Relaxed structures: AgInSSe

In AgInSSe, every S atom was replaced by O or Te. Each began in the structure of AgInSSe, and the atoms and the lattice relaxed within its symmetry.

AgInOSe (I212121), relaxed in PBE (VASP):
{"group": "I2_12_12_1", "cell": {"a": 5.39, "b": 6.139, "c": 10.504}, "sites": [["Ag", "4c", 0, 0.25, 0.4285], ["In", "4c", 0, 0.25, 0.889], ["O", "4b", 0.25, 0.4332, 0], ["Se", "4a", 0.2199, 0, 0.25]]}

AgInTeSe (I212121), relaxed in PBE (VASP):
{"group": "I2_12_12_1", "cell": {"a": 6.347, "b": 6.427, "c": 12.518}, "sites": [["Ag", "4c", 0, 0.25, 0.3865], ["In", "4c", 0, 0.25, 0.8809], ["Se", "4b", 0.25, 0.0085, 0], ["Te", "4a", 0.2393, 0.5, 0.25]]}
